Relaxed structures: ScPtNiCu

In ScPtNiCu, every Sc atom was replaced by Zr or Hf. Each began in the structure of ScPtNiCu, and the atoms and the lattice relaxed within its symmetry.

ScPtNiCu (Pmmm), relaxed in LDA (Quantum ESPRESSO):
{"group": "Pmmm", "cell": {"a": 3.631, "b": 3.773, "c": 3.863}, "sites": [["Cu", "1g", 0, 0.5, 0.5], ["Ni", "1f", 0.5, 0.5, 0], ["Pt", "1d", 0.5, 0, 0.5], ["Sc", "1a", 0, 0, 0]]}

ScPtNiCu (Pmmm), relaxed in mBEEF (VASP):
{"group": "Pmmm", "cell": {"a": 3.699, "b": 3.818, "c": 3.923}, "sites": [["Cu", "1g", 0, 0.5, 0.5], ["Ni", "1f", 0.5, 0.5, 0], ["Pt", "1d", 0.5, 0, 0.5], ["Sc", "1a", 0, 0, 0]]}

ScPtNiCu (Pmmm), relaxed in r2SCAN+SOC (our DFT code):
{"group": "Pmmm", "cell": {"a": 3.685, "b": 3.852, "c": 3.924}, "sites": [["Cu", "1g", 0, 0.5, 0.5], ["Ni", "1f", 0.5, 0.5, 0], ["Pt", "1d", 0.5, 0, 0.5], ["Sc", "1a", 0, 0, 0]]}

ScPtNiCu (Pmmm), relaxed in HSE03 (our DFT code):
{"group": "Pmmm", "cell": {"a": 3.688, "b": 3.861, "c": 3.959}, "sites": [["Cu", "1g", 0, 0.5, 0.5], ["Ni", "1f", 0.5, 0.5, 0], ["Pt", "1d", 0.5, 0, 0.5], ["Sc", "1a", 0, 0, 0]]}

ScPtNiCu (Pmmm), relaxed in HSE06 (our DFT code):
{"group": "Pmmm", "cell": {"a": 3.683, "b": 3.859, "c": 3.957}, "sites": [["Cu", "1g", 0, 0.5, 0.5], ["Ni", "1f", 0.5, 0.5, 0], ["Pt", "1d", 0.5, 0, 0.5], ["Sc", "1a", 0, 0, 0]]}

ZrPtNiCu (Pmmm), unstable to distortion according to a learned potential, relaxed in PBEsol (our DFT code):
{"group": "Pmmm", "cell": {"a": 3.76, "b": 3.783, "c": 4.029}, "sites": [["Cu", "1d", 0.5, 0, 0.5], ["Ni", "1f", 0.5, 0.5, 0], ["Pt", "1g", 0, 0.5, 0.5], ["Zr", "1a", 0, 0, 0]]}

ZrPtNiCu (Pmmm), unstable to distortion according to a learned potential, relaxed in HSE03 (our DFT code):
{"group": "Pmmm", "cell": {"a": 3.793, "b": 3.796, "c": 4.069}, "sites": [["Cu", "1d", 0.5, 0, 0.5], ["Ni", "1f", 0.5, 0.5, 0], ["Pt", "1g", 0, 0.5, 0.5], ["Zr", "1a", 0, 0, 0]]}

HfPtNiCu (Pmmm), relaxed in PBEsol (our DFT code):
{"group": "Pmmm", "cell": {"a": 3.746, "b": 3.773, "c": 4.003}, "sites": [["Cu", "1d", 0.5, 0, 0.5], ["Hf", "1a", 0, 0, 0], ["Ni", "1f", 0.5, 0.5, 0], ["Pt", "1g", 0, 0.5, 0.5]]}

HfPtNiCu (Pmmm), relaxed in LDA (Quantum ESPRESSO):
{"group": "Pmmm", "cell": {"a": 3.696, "b": 3.736, "c": 3.968}, "sites": [["Cu", "1d", 0.5, 0, 0.5], ["Hf", "1a", 0, 0, 0], ["Ni", "1f", 0.5, 0.5, 0], ["Pt", "1g", 0, 0.5, 0.5]]}

HfPtNiCu (Pmmm), relaxed in mBEEF (VASP):
{"group": "Pmmm", "cell": {"a": 3.748, "b": 3.752, "c": 3.972}, "sites": [["Cu", "1g", 0, 0.5, 0.5], ["Hf", "1a", 0, 0, 0], ["Ni", "1f", 0.5, 0.5, 0], ["Pt", "1d", 0.5, 0, 0.5]]}

HfPtNiCu (Pmmm), relaxed in r2SCAN+SOC (our DFT code):
{"group": "Pmmm", "cell": {"a": 3.773, "b": 3.788, "c": 4.011}, "sites": [["Cu", "1d", 0.5, 0, 0.5], ["Hf", "1a", 0, 0, 0], ["Ni", "1f", 0.5, 0.5, 0], ["Pt", "1g", 0, 0.5, 0.5]]}

HfPtNiCu (Pmmm), relaxed in HSE03 (our DFT code):
{"group": "Pmmm", "cell": {"a": 3.785, "b": 3.785, "c": 4.048}, "sites": [["Cu", "1d", 0.5, 0, 0.5], ["Hf", "1a", 0, 0, 0], ["Ni", "1f", 0.5, 0.5, 0], ["Pt", "1g", 0, 0.5, 0.5]]}

HfPtNiCu (Pmmm), relaxed in HSE06 (our DFT code):
{"group": "Pmmm", "cell": {"a": 3.774, "b": 3.783, "c": 4.052}, "sites": [["Cu", "1d", 0.5, 0, 0.5], ["Hf", "1a", 0, 0, 0], ["Ni", "1f", 0.5, 0.5, 0], ["Pt", "1g", 0, 0.5, 0.5]]}
